Relaxed structures: CdZn3O4

Films of CdZn3O4 with (010) faces were cut to different thicknesses. Each has the bulk's composition, and bare surfaces. Indices refer to the conventional cell of the ordered crystal (Cm). The in-plane lattice was held at the bulk's, and all atoms relaxed.

CdZn3O4 (Cm), relaxed in PBEsol (Quantum ESPRESSO):
{"group": "Cm", "cell": {"a": 12.166, "b": 3.302, "c": 5.754, "beta": 117.73}, "sites": [["Cd", "2a", 0.4963, 0.5, 0.6672], ["O", "2a", 0.0597, 0, 0.3726], ["O", "2a", 0.0758, 0.5, 0.9314], ["O", "2a", 0.2952, 0.5, 0.465], ["O", "2a", 0.3128, 0, 0.9731], ["Zn", "2a", 0.0001, 0.5, 0.1639], ["Zn", "2a", 0.243, 0, 0.5781], ["Zn", "2a", 0.2566, 0.5, 0.088]]}

The (010) surface of CdZn3O4 (Cm), 5.0 Å film, relaxed in PBEsol (Quantum ESPRESSO):
24
Lattice="10.7688 -0.0037 0 -0.0473 5.7538 0 0 0 16.3095" pbc="T T F"
O 0.789 0.994 6.364
O 6.109 1.1 6.492
O 3.223 4.648 6.513
Cd 5.292 4.882 6.519
O 8.745 4.839 6.584
Zn 10.582 5.158 6.718
Zn 2.573 0.618 6.759
Zn 7.915 0.743 6.769
O 3.366 1.818 8.155
Zn 5.396 1.903 8.155
O 8.675 1.917 8.155
Cd 0.087 2.059 8.155
Zn 2.686 3.712 8.155
O 6.148 3.718 8.155
Zn 8.113 3.794 8.155
O 0.698 4.121 8.155
Zn 7.915 0.743 9.54
Zn 2.573 0.618 9.55
Zn 10.582 5.158 9.591
O 8.745 4.839 9.726
O 6.109 1.1 9.818
O 3.223 4.648 9.796
Cd 5.292 4.882 9.791
O 0.789 0.994 9.946

The (010) surface of CdZn3O4 (Cm), 6.6 Å film, relaxed in PBEsol (Quantum ESPRESSO):
32
Lattice="10.7688 -0.0037 0 -0.0473 5.7538 0 0 0 17.9643" pbc="T T F"
O 0.769 0.917 6.313
O 3.197 4.707 6.427
O 6.136 1.107 6.476
Cd 5.268 4.915 6.501
O 8.754 4.835 6.703
Zn 2.57 0.676 6.775
Zn 10.604 5.094 6.809
Zn 7.898 0.717 6.931
Cd 0.03 1.978 8.038
Zn 2.662 3.762 8.022
O 3.361 1.887 8.085
Zn 5.379 1.955 8.054
O 6.123 3.767 8.126
Zn 8.083 3.768 8.177
O 0.685 4.025 8.194
O 8.64 1.891 8.286
O 3.232 4.77 9.678
O 0.762 0.892 9.839
Zn 2.722 0.893 9.788
O 6.093 1.147 9.77
Zn 8.07 0.883 9.942
Zn -0.029 4.834 9.91
O 8.722 4.762 9.879
Cd 5.391 4.853 9.927
Zn 2.49 3.596 11.033
Zn 5.243 2.219 11.155
Zn 7.93 3.551 11.189
O 3.393 1.96 11.261
O 8.605 1.828 11.537
Cd 10.676 2.036 11.463
O 0.728 3.986 11.488
O 6.13 3.792 11.651

The (010) surface of CdZn3O4 (Cm), 8.3 Å film, relaxed in PBEsol (Quantum ESPRESSO):
40
Lattice="10.7688 -0.0037 0 -0.0473 5.7538 0 0 0 19.619" pbc="T T F"
O 0.796 0.942 6.296
O 6.095 1.075 6.478
O 3.181 4.696 6.534
Cd 5.251 4.873 6.458
O 8.762 4.85 6.641
Zn 2.569 0.679 6.838
Zn 10.61 5.12 6.756
Zn 7.882 0.718 6.853
Cd 0.025 1.994 8.021
Zn 5.385 1.904 8.1
O 6.138 3.712 8.053
Zn 2.648 3.766 8.147
O 3.363 1.884 8.167
O 8.626 1.916 8.194
Zn 8.099 3.807 8.155
O 0.667 4.046 8.162
O 0.771 0.936 9.81
Zn 2.736 0.896 9.81
Zn 8.038 0.943 9.81
O 6.046 1.093 9.81
O 3.197 4.729 9.81
Cd 5.382 4.749 9.81
O 8.7 4.816 9.81
Zn 10.72 4.879 9.81
O 8.626 1.916 11.425
O 3.363 1.884 11.452
Zn 5.385 1.904 11.519
Zn 2.648 3.766 11.472
Zn 8.099 3.807 11.464
O 0.667 4.046 11.457
Cd 0.025 1.994 11.598
O 6.138 3.712 11.566
Zn 2.569 0.679 12.781
Zn 7.882 0.718 12.766
Zn 10.61 5.12 12.863
O 8.762 4.85 12.978
O 6.095 1.075 13.141
O 3.181 4.696 13.085
Cd 5.251 4.873 13.161
O 0.796 0.942 13.323
